Relaxed structures: CdI2

Sheets with different numbers of (0001) layers were taken from layered CdI2, stacked as in the bulk. Each sheet stands free in vacuum, and its atoms and in-plane lattice relaxed.

A sheet of CdI2 (P3m1), 2 layers, relaxed in PBE+D3(BJ) (GPAW):
6
Lattice="4.2391 0 0 -2.1195 3.6711 0 0 0 23.2754" pbc="T T F"
I 0 2.447 6.472
Cd 0 0 8.208
I 2.12 1.224 9.941
I 0 0 13.335
Cd 0 2.447 15.067
I 2.12 1.224 16.804

A sheet of CdI2 (P3m1), 4 layers, relaxed in PBE+D3(BJ) (GPAW):
12
Lattice="4.237 0 0 -2.1185 3.6694 0 0 0 36.893" pbc="T T F"
I 0 2.446 6.405
Cd 0 0 8.143
I 2.119 1.223 9.877
I 0 0 13.279
Cd 0 2.446 15.012
I 2.119 1.223 16.745
I 0 0 20.147
Cd 0 2.446 21.88
I 2.119 1.223 23.613
I 0 2.446 27.016
Cd 0 0 28.749
I 2.119 1.223 30.488
